Orthorhombic Mn6Pt5Cu from first principles

Mn6Pt5Cu was derived from Mn6Pt5Ni (Pmmm; itself made from PtMn by substitution) by replacing Ni by Cu.

Method
Structure relaxed by PBE in the program VASP. Also run on that structure: SCAN (VASP). Relaxed separately: the machine-learned potential PET-OMat-S.

Computing times, on virtual CPUs of a shared server
Method | k-points | One run
PBE (VASP) | 10×4×3 | 3.2 min on 8 CPUs
SCAN (VASP) | 10×4×3 | 11 min on 16 CPUs
PET-OMat-S | n/a | under 1 s on 1 CPU
One run is the wall time to compute the 12-atom cell from scratch, at fixed geometry with those k-points, plus any analysis of its bands, orbitals and charges, which differs between methods.

The formation energy's elemental references include antiferromagnetic fcc Mn. The spins were started parallel, and another order may lie lower.

Structure
The crystal is orthorhombic (Pmmm). Its primitive cell in JSON:
{"lattice_angstrom": [[2.915, 0.0, 0.0], [0.0, 6.954, 0.0], [0.0, 0.0, 8.7764]], "species": ["Mn", "Mn", "Mn", "Mn", "Mn", "Mn", "Cu", "Pt", "Pt", "Pt", "Pt", "Pt"], "fractional": [[0.0, 0.7534, 0.6632], [0.0, 0.2466, 0.6632], [0.0, 0.7534, 0.3368], [0.0, 0.2466, 0.3368], [0.0, 0.751, 0.0], [0.0, 0.249, 0.0], [0.5, 0.0, 0.5], [0.5, 0.5, 0.5], [0.5, 0.5, 0.1674], [0.5, 0.0, 0.1723], [0.5, 0.5, 0.8326], [0.5, 0.0, 0.8277]]}

Stability
At 0 K, PET-OMat-S finds no imaginary vibration in a supercell of 48 atoms.

Properties
Method | Formation energy (eV/atom) | Spin moment per atom (μB) | Volume per atom (Å³) | Bulk modulus (GPa)
PBE | −0.264 | 2.12 | 14.83 | n/a
PET-OMat-S | −0.288 | n/a | 14.77 | 137
SCAN | n/a | 2.24 | n/a | n/a

It has no band gap in PBE, and the states at the Fermi level are mainly Mn d and Pt d. In GPAW, PBE gives a formation energy of −0.218 eV/atom.